Relaxed structures: Ge3C2

One point defect at a time was put into Ge3C2: C vacancy (site 1 of 2); Ge vacancy (site 1 of 4); Ge vacancy (site 4 of 4). The perfect cell has 50 atoms. Its lattice was held, and the atoms relaxed.

Ge3C2 (I-4m2), relaxed in r2SCAN:
{"group": "I-4m2", "cell": {"a": 3.371, "c": 24.123}, "sites": [["C", "4f", 0, 0.5, 0.1376], ["C", "4f", 0, 0.5, 0.5459], ["Ge", "2b", 0, 0, 0.5], ["Ge", "2d", 0, 0.5, 0.75], ["Ge", "4e", 0, 0, 0.0918], ["Ge", "4e", 0, 0, 0.316]]}

Ge3C2 (I-4m2), relaxed in PBEsol:
{"group": "I-4m2", "cell": {"a": 3.334, "c": 24.516}, "sites": [["C", "4e", 0, 0, 0.2044], ["C", "4e", 0, 0, 0.3869], ["Ge", "2a", 0, 0, 0], ["Ge", "2d", 0, 0.5, 0.75], ["Ge", "4f", 0, 0.5, 0.1587], ["Ge", "4f", 0, 0.5, 0.568]]}

A neutral C vacancy (site 1 of 2) in Ge3C2 (I-4m2), 50-atom cell, relaxed in r2SCAN:
49
Lattice="-6.7417 3.3708 0 3.3708 6.7417 0 5.0563 1.6854 -12.0616" pbc="T T T"
Ge 5.063 5.079 -12.059
Ge 5.05 8.405 -12.059
Ge 1.685 8.427 -12.035
Ge 0 5.056 -10.419
Ge 3.371 5.059 -10.427
Ge -0.008 8.425 -10.408
Ge 3.379 8.43 -10.408
Ge 6.742 8.424 -10.427
C 0.009 3.375 -9.317
C 3.371 3.371 -9.337
C -0.009 6.737 -9.317
C 3.375 6.739 -9.322
C -0.005 10.115 -9.322
Ge 1.705 3.37 -8.191
Ge -1.705 6.743 -8.191
Ge 1.695 6.725 -8.203
Ge 5.056 6.742 -8.176
Ge 1.676 10.129 -8.203
C 1.693 1.691 -7.109
C 1.705 5.047 -7.116
C -1.705 5.065 -7.116
C -1.693 8.422 -7.109
C 1.685 8.427 -7.148
Ge 0 5.056 -6.043
Ge 0.009 8.401 -6.033
Ge 3.362 8.454 -6.033
Ge 3.377 5.034 -5.832
Ge -3.377 5.079 -5.832
C -0.079 3.386 -4.946
C 0.079 6.726 -4.946
C 3.388 6.824 -4.909
C -0.017 10.031 -4.909
Ge 1.732 3.375 -4.079
Ge -1.732 6.738 -4.079
Ge -1.711 3.36 -3.845
Ge 1.711 6.753 -3.845
Ge -1.685 10.113 -3.828
C -1.694 5.061 -2.757
C 1.694 5.051 -2.757
C 1.698 1.706 -2.742
C -1.698 8.407 -2.742
C 1.685 8.427 -2.706
Ge 0.023 1.699 -1.651
Ge -3.364 5.08 -1.67
Ge 0 5.056 -1.705
Ge -3.377 8.404 -1.67
Ge -0.023 8.414 -1.651
Ge -3.372 3.381 -0.002
Ge -3.369 10.102 -0.002

A neutral C vacancy (site 1 of 2) in Ge3C2 (I-4m2), 50-atom cell, relaxed in PBEsol:
49
Lattice="-6.6678 3.3339 0 3.3339 6.6678 0 5.0008 1.6669 -12.2582" pbc="T T T"
Ge 1.667 8.335 -12.239
Ge 0 5.001 -10.555
Ge 3.342 5.007 -10.556
Ge 6.66 8.329 -10.556
Ge -0.007 8.33 -10.528
Ge 3.34 8.34 -10.528
C 3.334 3.334 -9.474
C 3.339 6.665 -9.453
C -0.005 10.004 -9.453
C 0.007 3.343 -9.449
C -0.007 6.659 -9.449
Ge 1.686 3.334 -8.311
Ge 1.678 6.648 -8.318
Ge -1.686 6.667 -8.311
Ge 5.001 6.668 -8.291
Ge 1.656 10.021 -8.318
C 1.667 8.335 -7.254
C 1.678 1.675 -7.216
C -1.69 5.012 -7.217
C 1.69 4.99 -7.217
C -1.678 8.327 -7.216
Ge 0 5.001 -6.134
Ge 0.006 8.306 -6.129
Ge 3.328 8.364 -6.129
Ge -3.343 5.035 -5.927
Ge 3.343 4.966 -5.927
C -0.07 3.35 -5.029
C 0.07 6.652 -5.029
C 3.354 6.75 -4.999
C -0.02 9.919 -4.999
Ge 1.74 3.333 -4.153
Ge -1.74 6.669 -4.153
Ge -1.694 3.322 -3.923
Ge 1.694 6.68 -3.923
Ge -1.667 10.002 -3.901
C 1.68 1.692 -2.804
C -1.687 5.01 -2.832
C 1.687 4.991 -2.832
C -1.68 8.31 -2.804
C 1.667 8.335 -2.768
Ge 0 5.001 -1.813
Ge 0.025 1.701 -1.72
Ge -3.328 5.017 -1.726
Ge -3.34 8.318 -1.726
Ge -0.025 8.301 -1.72
Ge -0.008 0.014 -0.013
Ge -3.326 3.32 -0.013
Ge 0.018 3.389 -0.01
Ge -0.018 6.613 -0.01

A neutral Ge vacancy (site 1 of 4) in Ge3C2 (I-4m2), 50-atom cell, relaxed in r2SCAN:
{"group": "I-4", "cell": {"a": 7.537, "c": 24.123}, "sites": [["C", "4f", 0, 0.5, 0.1366], ["C", "4f", 0, 0.5, 0.5452], ["C", "8g", 0.0972, 0.2013, 0.6369], ["C", "8g", 0.0986, 0.1984, 0.8641], ["C", "8g", 0.1048, 0.1971, 0.4546], ["C", "8g", 0.1108, 0.2212, 0.0487], ["Ge", "2d", 0, 0.5, 0.75], ["Ge", "4e", 0, 0, 0.1805], ["Ge", "4e", 0, 0, 0.4102], ["Ge", "8g", 0.0966, 0.7041, 0.0877], ["Ge", "8g", 0.0975, 0.6993, 0.4991], ["Ge", "8g", 0.0983, 0.2013, 0.2503], ["Ge", "8g", 0.1003, 0.7048, 0.9125], ["Ge", "8g", 0.1022, 0.6993, 0.3201], ["Ge", "8g", 0.1029, 0.6996, 0.6806]]}

A neutral Ge vacancy (site 1 of 4) in Ge3C2 (I-4m2), 50-atom cell, relaxed in PBEsol:
{"group": "I-4", "cell": {"a": 7.455, "c": 24.516}, "sites": [["C", "4f", 0, 0.5, 0.1363], ["C", "4f", 0, 0.5, 0.5451], ["C", "8g", 0.0969, 0.2017, 0.6366], ["C", "8g", 0.0986, 0.1988, 0.8642], ["C", "8g", 0.1045, 0.1973, 0.4547], ["C", "8g", 0.1098, 0.2192, 0.0485], ["Ge", "2d", 0, 0.5, 0.75], ["Ge", "4e", 0, 0, 0.18], ["Ge", "4e", 0, 0, 0.4104], ["Ge", "8g", 0.0968, 0.7039, 0.0877], ["Ge", "8g", 0.0973, 0.2018, 0.2504], ["Ge", "8g", 0.0984, 0.6989, 0.4992], ["Ge", "8g", 0.1002, 0.7043, 0.9125], ["Ge", "8g", 0.1031, 0.6989, 0.3208], ["Ge", "8g", 0.1031, 0.7002, 0.6802]]}

A neutral Ge vacancy (site 4 of 4) in Ge3C2 (I-4m2), 50-atom cell, relaxed in r2SCAN:
{"group": "I-4", "cell": {"a": 7.537, "c": 24.123}, "sites": [["C", "4e", 0, 0, 0.2031], ["C", "4e", 0, 0, 0.3895], ["C", "8g", 0.0964, 0.7025, 0.2952], ["C", "8g", 0.0977, 0.6989, 0.1129], ["C", "8g", 0.0992, 0.7006, 0.704], ["C", "8g", 0.101, 0.6997, 0.8869], ["Ge", "2c", 0, 0.5, 0.25], ["Ge", "4f", 0, 0.5, 0.0652], ["Ge", "4f", 0, 0.5, 0.6582], ["Ge", "8g", 0.077, 0.1528, 0.9314], ["Ge", "8g", 0.0844, 0.2116, 0.565], ["Ge", "8g", 0.0992, 0.1991, 0.7506], ["Ge", "8g", 0.1014, 0.1995, 0.3426], ["Ge", "8g", 0.1038, 0.2062, 0.1593], ["Ge", "8g", 0.1412, 0.6906, 0.5009]]}

A neutral Ge vacancy (site 4 of 4) in Ge3C2 (I-4m2), 50-atom cell, relaxed in PBEsol:
{"group": "I-4", "cell": {"a": 7.455, "c": 24.516}, "sites": [["C", "4e", 0, 0, 0.203], ["C", "4e", 0, 0, 0.3894], ["C", "8g", 0.0964, 0.7026, 0.2951], ["C", "8g", 0.0983, 0.6986, 0.1131], ["C", "8g", 0.099, 0.7008, 0.7041], ["C", "8g", 0.1008, 0.6991, 0.8868], ["Ge", "2c", 0, 0.5, 0.25], ["Ge", "4f", 0, 0.5, 0.0657], ["Ge", "4f", 0, 0.5, 0.6585], ["Ge", "8g", 0.0768, 0.1524, 0.9309], ["Ge", "8g", 0.0827, 0.2126, 0.5653], ["Ge", "8g", 0.0993, 0.1992, 0.7506], ["Ge", "8g", 0.1011, 0.1992, 0.3424], ["Ge", "8g", 0.1037, 0.2061, 0.1593], ["Ge", "8g", 0.1444, 0.6898, 0.5007]]}
